Relaxed structures: CsLiCdS2

In CsLiCdS2, every S atom was replaced by Se or Te. Each began in the structure of CsLiCdS2, and the atoms and the lattice relaxed within its symmetry.

CsLiCdS2 (I-4m2), relaxed in TM (VASP):
{"group": "I-4m2", "cell": {"a": 4.217, "c": 14.049}, "sites": [["Cd", "2d", 0, 0.5, 0.75], ["Cs", "2a", 0, 0, 0], ["Li", "2c", 0, 0.5, 0.25], ["S", "4e", 0, 0, 0.3513]]}

CsLiCdS2 (I-4m2), relaxed in HSE06 (VASP):
{"group": "I-4m2", "cell": {"a": 4.265, "c": 14.39}, "sites": [["Cd", "2d", 0, 0.5, 0.75], ["Cs", "2a", 0, 0, 0], ["Li", "2c", 0, 0.5, 0.25], ["S", "4e", 0, 0, 0.3474]]}

CsLiCdS2 (I-4m2), relaxed in PBEsol+D3(BJ) (SIESTA):
{"group": "I-4m2", "cell": {"a": 4.139, "c": 13.654}, "sites": [["Cd", "2d", 0, 0.5, 0.75], ["Cs", "2a", 0, 0, 0], ["Li", "2c", 0, 0.5, 0.25], ["S", "4e", 0, 0, 0.356]]}

CsLiCdSe2 (I-4m2), relaxed in PBEsol (Quantum ESPRESSO):
{"group": "I-4m2", "cell": {"a": 4.344, "c": 14.538}, "sites": [["Cd", "2d", 0, 0.5, 0.75], ["Cs", "2a", 0, 0, 0], ["Li", "2c", 0, 0.5, 0.25], ["Se", "4e", 0, 0, 0.355]]}

CsLiCdSe2 (I-4m2), relaxed in TM (VASP):
{"group": "I-4m2", "cell": {"a": 4.354, "c": 14.573}, "sites": [["Cd", "2d", 0, 0.5, 0.75], ["Cs", "2a", 0, 0, 0], ["Li", "2c", 0, 0.5, 0.25], ["Se", "4e", 0, 0, 0.3547]]}

CsLiCdSe2 (I-4m2), relaxed in PBEsol+D3(BJ) (SIESTA):
{"group": "I-4m2", "cell": {"a": 4.28, "c": 14.106}, "sites": [["Cd", "2d", 0, 0.5, 0.75], ["Cs", "2a", 0, 0, 0], ["Li", "2c", 0, 0.5, 0.25], ["Se", "4e", 0, 0, 0.3601]]}

CsLiCdTe2 (I-4m2), relaxed in TM (VASP):
{"group": "I-4m2", "cell": {"a": 4.597, "c": 15.536}, "sites": [["Cd", "2d", 0, 0.5, 0.75], ["Cs", "2a", 0, 0, 0], ["Li", "2c", 0, 0.5, 0.25], ["Te", "4e", 0, 0, 0.3579]]}

CsLiCdTe2 (I-4m2), relaxed in PBEsol+D3(BJ) (SIESTA):
{"group": "I-4m2", "cell": {"a": 4.501, "c": 14.98}, "sites": [["Cd", "2d", 0, 0.5, 0.75], ["Cs", "2a", 0, 0, 0], ["Li", "2c", 0, 0.5, 0.25], ["Te", "4e", 0, 0, 0.3638]]}

CsLiCdSe2 (I-4m2), held on the lattice of CsLiCdS2, relaxed in TM (VASP):
{"group": "I-4m2", "cell": {"a": 4.216, "c": 14.049}, "sites": [["Cd", "2d", 0, 0.5, 0.75], ["Cs", "2a", 0, 0, 0], ["Li", "2c", 0, 0.5, 0.25], ["Se", "4e", 0, 0, 0.3599]]}

CsLiCdSe2 (I-4m2), held on the lattice of CsLiCdS2, relaxed in HSE06 (VASP):
{"group": "I-4m2", "cell": {"a": 4.265, "c": 14.391}, "sites": [["Cd", "2d", 0, 0.5, 0.75], ["Cs", "2a", 0, 0, 0], ["Li", "2c", 0, 0.5, 0.25], ["Se", "4e", 0, 0, 0.3566]]}

CsLiCdSe2 (I-4m2), held on the lattice of CsLiCdS2, relaxed in PBEsol+D3(BJ) (SIESTA):
{"group": "I-4m2", "cell": {"a": 4.139, "c": 13.655}, "sites": [["Cd", "2d", 0, 0.5, 0.75], ["Cs", "2a", 0, 0, 0], ["Li", "2c", 0, 0.5, 0.25], ["Se", "4e", 0, 0, 0.3649]]}
